Relaxed structures: PbNb2O6

In PbNb2O6, every Nb atom was replaced by V, Sb or Ta. Each began in the structure of PbNb2O6, and the atoms and the lattice relaxed within its symmetry.

PbNb2O6 (Pmma), unstable to distortion according to a learned potential, relaxed in PBEsol (Quantum ESPRESSO):
{"group": "Pmma", "cell": {"a": 10.341, "b": 3.877, "c": 6.384}, "sites": [["Nb", "4j", 0.0713, 0.5, 0.7229], ["O", "2b", 0, 0.5, 0], ["O", "2f", 0.25, 0.5, 0.806], ["O", "4i", 0.0713, 0, 0.7005], ["O", "4j", 0.114, 0.5, 0.4052], ["Pb", "2e", 0.25, 0, 0.298]]}

PbV2O6 (Pmma), unstable to distortion according to a learned potential, relaxed in PBEsol (Quantum ESPRESSO):
{"group": "Pmma", "cell": {"a": 9.878, "b": 3.641, "c": 5.884}, "sites": [["O", "2b", 0, 0.5, 0], ["O", "2f", 0.25, 0.5, 0.8138], ["O", "4i", 0.072, 0, 0.7126], ["O", "4j", 0.1135, 0.5, 0.4036], ["Pb", "2e", 0.25, 0, 0.2394], ["V", "4j", 0.0752, 0.5, 0.7208]]}

PbSb2O6 (Pmma), unstable to distortion according to a learned potential, relaxed in PBEsol (Quantum ESPRESSO):
{"group": "Pmma", "cell": {"a": 10.226, "b": 3.862, "c": 6.245}, "sites": [["O", "2b", 0, 0.5, 0], ["O", "2f", 0.25, 0.5, 0.8572], ["O", "4i", 0.0855, 0, 0.6902], ["O", "4j", 0.1144, 0.5, 0.3957], ["Pb", "2e", 0.25, 0, 0.2474], ["Sb", "4j", 0.0763, 0.5, 0.7197]]}

PbTa2O6 (Pmma), unstable to distortion according to a learned potential, relaxed in PBEsol (Quantum ESPRESSO):
{"group": "Pmma", "cell": {"a": 10.337, "b": 3.889, "c": 6.419}, "sites": [["O", "2b", 0, 0.5, 0], ["O", "2f", 0.25, 0.5, 0.8015], ["O", "4i", 0.068, 0, 0.7042], ["O", "4j", 0.114, 0.5, 0.4074], ["Pb", "2e", 0.25, 0, 0.3001], ["Ta", "4j", 0.0702, 0.5, 0.7231]]}

PbV2O6 (Pmma), held on the lattice of PbNb2O6, relaxed in r2SCAN (VASP):
{"group": "Pmma", "cell": {"a": 10.369, "b": 3.88, "c": 6.391}, "sites": [["O", "2b", 0, 0.5, 0], ["O", "2f", 0.25, 0.5, 0.7175], ["O", "4i", 0.0739, 0, 0.719], ["O", "4j", 0.0912, 0.5, 0.3878], ["Pb", "2e", 0.25, 0, 0.4553], ["V", "4j", 0.0575, 0.5, 0.7355]]}

PbV2O6 (Pmma), held on the lattice of PbNb2O6, relaxed in PBEsol (Quantum ESPRESSO):
{"group": "Pmma", "cell": {"a": 10.34, "b": 3.877, "c": 6.384}, "sites": [["O", "2b", 0, 0.5, 0], ["O", "2f", 0.25, 0.5, 0.7187], ["O", "4i", 0.0729, 0, 0.72], ["O", "4j", 0.0919, 0.5, 0.3889], ["Pb", "2e", 0.25, 0, 0.4646], ["V", "4j", 0.0566, 0.5, 0.7353]]}
